Crystal record: Sr2Mg2Zn3CuSi4 (Cm)

Sr2Mg2Zn3CuSi4 was modelled from SrMgZn2Si2 (P-3m1) by replacing 25% of the Zn by Cu in an ordered pattern.

The DFT code relaxed the cell in PBEsol, with the DFT code's soft PAW datasets, plane waves to 420 eV, Gaussian smearing of 0.1 eV. A copy was also relaxed with the hybrid HSE06 and the machine-learned potential PET-OMat-S.

Computing times, on virtual CPUs of a shared AMD EPYC server
Method | k-points | One run
PBEsol | 10×10×10 | 3.2 min on 2 CPUs
r2SCAN | 10×10×10 | 2.7 min on 2 CPUs
HSE06 | 10×10×10 | 2.8 min on 16 CPUs
PET-OMat-S | n/a | under 1 s on 1 CPU
One run is the wall time to compute the 12-atom cell from scratch, at fixed geometry with those k-points, plus any analysis of its bands, orbitals and charges, which differs between methods.

HSE06 tends to make a metal's bands too wide and its moments too large, so a GGA is often nearer to measurement. The density of states is a broadened average over interpolated bands, and can be 20% or more from the value at the Fermi level itself.

Formation energy (eV/atom): PBEsol gives −0.285, HSE06 gives −0.254, PET-OMat-S gives −0.254
Volume per atom (Å³): PBEsol gives 19.04, HSE06 gives 19.87, PET-OMat-S gives 19.86
Bulk modulus (GPa): PET-OMat-S gives 55
Density of states within 0.4 eV of E_F (states/eV per atom): PBEsol gives 0.28, HSE06 gives 0.23

It has no band gap in PBEsol, and the states at the Fermi level are mainly Si p. It has none in HSE06 either.

At 0 K, PET-OMat-S finds no imaginary vibration in a supercell of 24 atoms.

data_Sr2Mg2Zn3CuSi4
_symmetry_space_group_name_H-M 'Cm'
_symmetry_Int_Tables_number 8
_cell_length_a 16.762
_cell_length_b 4.175
_cell_length_c 7.238
_cell_angle_alpha 90
_cell_angle_beta 115.56
_cell_angle_gamma 90
loop_
_atom_site_label
_atom_site_fract_x
_atom_site_fract_y
_atom_site_fract_z
Mg1 0.2463 0 0.251
Mg2 0.7464 0 0.7419
Si1 0.3661 0 0.7001
Si2 0.8633 0 0.1965
Si3 0.6411 0 0.3147
Si4 0.1399 0 0.798
Cu1 0.16 0 0.4915
Zn1 0.6508 0 0.9859
Zn2 0.8435 0 0.5103
Zn3 0.34 0 0.007
Sr1 0.002 0 0.0064
Sr2 0.5007 0 0.4967